Monoclinic W4Hf3Si5 from first principles

This crystal was derived from W4Ge3Si5 (Cm; itself made from WSi2 by substitution) by replacing Ge by Hf.

Method
The geometry is from PBE (VASP, 520 eV cutoff) under symmetry constraints. Values from the machine-learned potential PET-MAD-S 1.6 follow a separate relaxation.

Computing times, on virtual CPUs of a shared server
Method | k-points | One run
PBE (VASP) | 7×7×3 | 3.1 min on 4 CPUs
PET-MAD-S 1.6 | n/a | 1.4 s on 1 CPU
One run is the wall time to compute the 12-atom cell from scratch, at fixed geometry with those k-points, plus any analysis of its bands, orbitals and charges, which differs between methods.

An atom moved by 0.9 Å as the cell relaxed, so its bonds may not be those that it was built with. The cell's proportions changed by 44% as it relaxed. The density of states is a broadened average over interpolated bands, and can be 20% or more from the value at the Fermi level itself.

Structure
The crystal is monoclinic (Cm). Its primitive cell in extended XYZ format, in Å:
12
Lattice="5.3172 -2.2189 0.026 5.3172 2.2189 0.026 0.0944 0 8.5277" pbc="T T T"
Si 3.47 0 0.026
Si 7.314 0 0.483
Si 9.346 0 1.891
Si 1.411 0 2.327
Si 1.539 0 6.015
Hf 3.523 0 4.13
Hf 6.82 0 4.227
Hf 8.783 0 6.667
W 0.963 0 8.406
W 5.274 0 1.78
W 10.39 0 4.288
W 5.492 0 6.975

Properties
Formation energy (eV/atom): PBE gives −0.086, PET-MAD-S 1.6 gives −0.065
Volume per atom (Å³): PBE gives 16.77, PET-MAD-S 1.6 gives 16.53
Bulk modulus (GPa): PET-MAD-S 1.6 gives 162
Density of states within 0.4 eV of E_F (states/eV per atom): PBE gives 0.50

It has no band gap in PBE, and the states at the Fermi level are mainly W d and Hf d.

Stability
At 0 K, PET-MAD-S 1.6 finds no imaginary vibration in a supercell of 48 atoms.